Relaxed structures: CaPdNiAl5

One point defect at a time was put into CaPdNiAl5: Ca vacancy; Ni vacancy. The perfect cell has 32 atoms. Its lattice was held, and the atoms relaxed.

A neutral Ca vacancy in CaPdNiAl5 (Imm2), 32-atom cell, relaxed in r2SCAN:
{"group": "Fmm2", "cell": {"a": 7.921, "b": 14.508, "c": 19.394}, "sites": [["Al", "8c", 0, 0.0911, 0.8307], ["Al", "8c", 0, 0.0914, 0.3324], ["Al", "8c", 0, 0.0985, 0.6722], ["Al", "8c", 0, 0.0995, 0.1754], ["Al", "8c", 0, 0.2469, 0.505], ["Al", "8d", 0.2496, 0, 0.7536], ["Al", "16e", 0.2459, 0.149, 0.9271], ["Al", "16e", 0.2473, 0.1589, 0.0803], ["Ca", "4a", 0, 0, 0.4997], ["Ca", "8b", 0.25, 0.25, 0.2502], ["Ni", "8c", 0, 0.2494, 0.1223], ["Ni", "8d", 0.2499, 0, 0.3703], ["Pd", "8c", 0, 0.2493, 0.8815], ["Pd", "8d", 0.2465, 0, 0.1301]]}

A neutral Ca vacancy in CaPdNiAl5 (Imm2), 32-atom cell, relaxed in PBEsol:
{"group": "Fmm2", "cell": {"a": 7.849, "b": 14.51, "c": 19.364}, "sites": [["Al", "8c", 0, 0.0917, 0.8298], ["Al", "8c", 0, 0.0919, 0.3321], ["Al", "8c", 0, 0.0988, 0.6728], ["Al", "8c", 0, 0.1001, 0.1762], ["Al", "8c", 0, 0.2457, 0.5049], ["Al", "8d", 0.2499, 0, 0.7535], ["Al", "16e", 0.2452, 0.1482, 0.9276], ["Al", "16e", 0.2465, 0.1582, 0.0798], ["Ca", "4a", 0, 0, 0.4998], ["Ca", "8b", 0.25, 0.25, 0.2501], ["Ni", "8c", 0, 0.2496, 0.1227], ["Ni", "8d", 0.2498, 0, 0.8707], ["Pd", "8c", 0, 0.2492, 0.8811], ["Pd", "8d", 0.246, 0, 0.1298]]}

A neutral Ni vacancy in CaPdNiAl5 (Imm2), 32-atom cell, relaxed in r2SCAN:
{"group": "Fmm2", "cell": {"a": 7.921, "b": 14.508, "c": 19.394}, "sites": [["Al", "4a", 0, 0, 0.0155], ["Al", "4a", 0, 0, 0.5034], ["Al", "8b", 0.25, 0.25, 0.2543], ["Al", "8c", 0, 0.1497, 0.6762], ["Al", "8c", 0, 0.1551, 0.1725], ["Al", "8c", 0, 0.1578, 0.8317], ["Al", "8c", 0, 0.1588, 0.3295], ["Al", "16e", 0.2415, 0.0921, 0.578], ["Al", "16e", 0.2487, 0.0991, 0.4253], ["Ca", "8c", 0, 0.247, 0.9988], ["Ca", "8d", 0.2468, 0, 0.7525], ["Ni", "4a", 0, 0, 0.6223], ["Ni", "8b", 0.25, 0.25, 0.3714], ["Pd", "4a", 0, 0, 0.3799], ["Pd", "4a", 0, 0, 0.8862], ["Pd", "8b", 0.25, 0.25, 0.1298]]}

A neutral Ni vacancy in CaPdNiAl5 (Imm2), 32-atom cell, relaxed in PBEsol:
{"group": "Fmm2", "cell": {"a": 7.849, "b": 14.51, "c": 19.364}, "sites": [["Al", "4a", 0, 0, 0.015], ["Al", "4a", 0, 0, 0.5034], ["Al", "8b", 0.25, 0.25, 0.2542], ["Al", "8c", 0, 0.1495, 0.6769], ["Al", "8c", 0, 0.1524, 0.1724], ["Al", "8c", 0, 0.1572, 0.8311], ["Al", "8c", 0, 0.1583, 0.3292], ["Al", "16e", 0.2418, 0.0926, 0.5778], ["Al", "16e", 0.2488, 0.0996, 0.4259], ["Ca", "8c", 0, 0.2469, 0.9988], ["Ca", "8d", 0.247, 0, 0.7524], ["Ni", "4a", 0, 0, 0.6227], ["Ni", "8b", 0.25, 0.25, 0.3719], ["Pd", "4a", 0, 0, 0.3796], ["Pd", "4a", 0, 0, 0.8856], ["Pd", "8b", 0.25, 0.25, 0.1295]]}
